Relaxed structures: CaH2O2

One point defect at a time was put into CaH2O2: O vacancy; Ca vacancy. The perfect cell has 45 atoms. Its lattice was held, and the atoms relaxed.

A neutral O vacancy in CaH2O2 (P-3m1), 45-atom cell, relaxed in r2SCAN:
{"group": "R3m", "cell": {"a": 10.752, "c": 14.51}, "sites": [["Ca", "9b", 0.2207, 0.4415, 0.443], ["Ca", "9b", 0.2218, 0.1109, 0.1143], ["Ca", "9b", 0.2219, 0.4438, 0.112], ["H", "3a", 0, 0, 0.2604], ["H", "3a", 0, 0, 0.5897], ["H", "3a", 0, 0, 0.8574], ["H", "9b", 0.0967, 0.1935, 0.9709], ["H", "9b", 0.1101, 0.555, 0.3013], ["H", "9b", 0.1105, 0.5552, 0.9668], ["H", "18c", 0.0036, 0.3285, 0.9235], ["O", "3a", 0, 0, 0.194], ["O", "3a", 0, 0, 0.5233], ["O", "9b", 0.1108, 0.2216, 0.3665], ["O", "9b", 0.111, 0.2221, 0.0348], ["O", "9b", 0.1111, 0.2222, 0.7011], ["O", "18c", 0.0018, 0.3335, 0.5241]]}

A neutral O vacancy in CaH2O2 (P-3m1), 45-atom cell, relaxed in PBEsol:
{"group": "R3m", "cell": {"a": 10.684, "c": 14.3}, "sites": [["Ca", "9b", 0.2203, 0.4406, 0.4427], ["Ca", "9b", 0.2218, 0.4436, 0.1119], ["Ca", "9b", 0.2221, 0.1111, 0.1145], ["H", "3a", 0, 0, 0.2628], ["H", "3a", 0, 0, 0.592], ["H", "3a", 0, 0, 0.8628], ["H", "9b", 0.093, 0.186, 0.9688], ["H", "9b", 0.1094, 0.5547, 0.9642], ["H", "9b", 0.1105, 0.5553, 0.2992], ["H", "18c", 0.0057, 0.3271, 0.9259], ["O", "3a", 0, 0, 0.1946], ["O", "3a", 0, 0, 0.5238], ["O", "9b", 0.1106, 0.2212, 0.3658], ["O", "9b", 0.1107, 0.2214, 0.7008], ["O", "9b", 0.1109, 0.2218, 0.0331], ["O", "18c", 0.0001, 0.3351, 0.1914]]}

A neutral Ca vacancy in CaH2O2 (P-3m1), 45-atom cell, spin-polarized, relaxed in r2SCAN:
{"group": "R-3m", "cell": {"a": 10.752, "c": 14.51}, "sites": [["Ca", "6c", 0, 0, 0.1626], ["Ca", "18g", 0, 0.3334, 0.5], ["H", "18h", 0.0966, 0.5483, 0.6442], ["H", "18h", 0.1025, 0.205, 0.6468], ["H", "18h", 0.1066, 0.5533, 0.9783], ["O", "18h", 0.0742, 0.5371, 0.2569], ["O", "18h", 0.1102, 0.2204, 0.2455], ["O", "18h", 0.1109, 0.5554, 0.5782]]}

A neutral Ca vacancy in CaH2O2 (P-3m1), 45-atom cell, spin-polarized, relaxed in PBEsol:
{"group": "R-3m", "cell": {"a": 10.684, "c": 14.3}, "sites": [["Ca", "6c", 0, 0, 0.1609], ["Ca", "18g", 0, 0.3326, 0.5], ["H", "18h", 0.0881, 0.5441, 0.6465], ["H", "18h", 0.1022, 0.2044, 0.6489], ["H", "18h", 0.1059, 0.5529, 0.9808], ["O", "18h", 0.0689, 0.5345, 0.2595], ["O", "18h", 0.1097, 0.2193, 0.2462], ["O", "18h", 0.1102, 0.5551, 0.5791]]}
